Relaxed structures: AlN

The amount of Cl in AlN was varied, by putting it in place of one N atom in cells of 54, 32 and 16 atoms. In each cell the atoms and the lattice relaxed.

AlN (Fm-3m), relaxed in PBEsol+D3(BJ) (VASP):
{"group": "Fm-3m", "cell": {"a": 4.016}, "sites": [["Al", "4a", 0, 0, 0], ["N", "4b", 0, 0, 0.5]]}

AlN (Fm-3m), relaxed in MS2 (VASP):
{"group": "Fm-3m", "cell": {"a": 4.031}, "sites": [["Al", "4a", 0, 0, 0], ["N", "4b", 0, 0, 0.5]]}

Cl substituting for N in AlN (Fm-3m), 3.7% Cl, spin-polarized, relaxed in r2SCAN (our DFT code):
{"group": "Fm-3m", "cell": {"a": 12.271}, "sites": [["Al", "4a", 0, 0, 0], ["Al", "24e", 0, 0, 0.3176], ["Al", "32f", 0.1665, 0.1665, 0.3335], ["Al", "48h", 0, 0.168, 0.168], ["Cl", "4b", 0, 0, 0.5], ["N", "24e", 0, 0, 0.164], ["N", "32f", 0.1665, 0.1665, 0.1665], ["N", "48i", 0, 0.1682, 0.3318]]}

Cl substituting for N in AlN (Fm-3m), 3.7% Cl, spin-polarized, relaxed in PBEsol (our DFT code) (doubtful):
{"group": "Fm-3m", "cell": {"a": 12.301}, "sites": [["Al", "4a", 0, 0, 0], ["Al", "24e", 0, 0, 0.3169], ["Al", "32f", 0.1665, 0.1665, 0.3335], ["Al", "48h", 0, 0.1678, 0.1678], ["Cl", "4b", 0, 0, 0.5], ["N", "24e", 0, 0, 0.1636], ["N", "32f", 0.1665, 0.1665, 0.1665], ["N", "48i", 0, 0.1674, 0.3326]]}

Cl substituting for N in AlN (Fm-3m), 6.25% Cl, spin-polarized, relaxed in r2SCAN (our DFT code):
{"group": "Im-3m", "cell": {"a": 8.258}, "sites": [["Al", "8c", 0.25, 0.25, 0.25], ["Al", "12d", 0, 0.25, 0.5], ["Al", "12e", 0, 0, 0.2727], ["Cl", "2a", 0, 0, 0], ["N", "6b", 0, 0, 0.5], ["N", "24h", 0, 0.2529, 0.2529]]}

Cl substituting for N in AlN (Fm-3m), 6.25% Cl, spin-polarized, relaxed in PBEsol (our DFT code):
{"group": "Im-3m", "cell": {"a": 8.276}, "sites": [["Al", "8c", 0.25, 0.25, 0.25], ["Al", "12d", 0, 0.25, 0.5], ["Al", "12e", 0, 0, 0.2729], ["Cl", "2a", 0, 0, 0], ["N", "6b", 0, 0, 0.5], ["N", "24h", 0, 0.2522, 0.2522]]}

Cl substituting for N in AlN (Fm-3m), 12.5% Cl, spin-polarized, relaxed in r2SCAN (our DFT code):
{"group": "Fm-3m", "cell": {"a": 8.433}, "sites": [["Al", "8c", 0.25, 0.25, 0.25], ["Al", "24e", 0, 0, 0.2345], ["Cl", "4b", 0, 0, 0.5], ["N", "4a", 0, 0, 0], ["N", "24d", 0, 0.25, 0.25]]}

Cl substituting for N in AlN (Fm-3m), 12.5% Cl, spin-polarized, relaxed in PBEsol (our DFT code):
{"group": "Fm-3m", "cell": {"a": 8.451}, "sites": [["Al", "8c", 0.25, 0.25, 0.25], ["Al", "24e", 0, 0, 0.2341], ["Cl", "4b", 0, 0, 0.5], ["N", "4a", 0, 0, 0], ["N", "24d", 0, 0.25, 0.25]]}

Cl substituting for N in AlN (Fm-3m), 12.5% Cl, spin-polarized, relaxed in PBEsol+D3(BJ) (VASP):
{"group": "Fm-3m", "cell": {"a": 8.387}, "sites": [["Al", "8c", 0.25, 0.25, 0.25], ["Al", "24e", 0, 0, 0.234], ["Cl", "4b", 0, 0, 0.5], ["N", "4a", 0, 0, 0], ["N", "24d", 0, 0.25, 0.25]]}

Cl substituting for N in AlN (Fm-3m), 12.5% Cl, spin-polarized, relaxed in MS2 (VASP):
{"group": "Fm-3m", "cell": {"a": 8.427}, "sites": [["Al", "8c", 0.25, 0.25, 0.25], ["Al", "24e", 0, 0, 0.2341], ["Cl", "4b", 0, 0, 0.5], ["N", "4a", 0, 0, 0], ["N", "24d", 0, 0.25, 0.25]]}

Cl substituting for N in AlN (Fm-3m), 12.5% Cl, spin-polarized, relaxed in LDA (CP2K):
{"group": "Fm-3m", "cell": {"a": 8.366}, "sites": [["Al", "8c", 0.25, 0.25, 0.25], ["Al", "24e", 0, 0, 0.2341], ["Cl", "4b", 0, 0, 0.5], ["N", "4a", 0, 0, 0], ["N", "24d", 0, 0.25, 0.25]]}
